Orthorhombic Nb3MoN4 from first principles

The starting structure is that of NbN (P-6m2), with 1/4 of the Nb replaced by Mo in one ordered arrangement.

Structure relaxed by r2SCAN in the program VASP. Relaxed separately: the machine-learned potential MACE-MPA-0.

Computing times, on virtual CPUs of a shared server
Method | k-points | One run
r2SCAN (VASP) | 13×7×7 | not given
r2SCAN (GPAW) | 13×7×7 | 5.8 min on 8 CPUs
MACE-MPA-0 | n/a | under 1 s on 1 CPU
One run is the wall time to compute the 8-atom cell from scratch, at fixed geometry with those k-points, plus any analysis of its bands, orbitals and charges, which differs between methods.

The density of states is a broadened average over interpolated bands, and can be 20% or more from the value at the Fermi level itself.

The crystal is orthorhombic (Pmm2). Its primitive cell in POSCAR format:
Nb3MoN4
1.0
2.9389 0 0
0 5.7165 0
0 0 5.0764
N Nb Mo
4 3 1
Direct
0.5 0.753 0.1658
0.5 0.247 0.1658
0 0.7531 0.6678
0 0.2469 0.6678
0 0.5 0.3325
0 0 0.3336
0.5 0.5 0.8337
0.5 0 0.8332

Formation energy (eV/atom): r2SCAN gives −1.158, MACE-MPA-0 gives −0.880
Bulk modulus (GPa): MACE-MPA-0 gives 401
Density of states within 0.4 eV of E_F (states/eV per atom): r2SCAN gives 0.24

At 0 K, MACE-MPA-0 finds no imaginary vibration in a supercell of 32 atoms.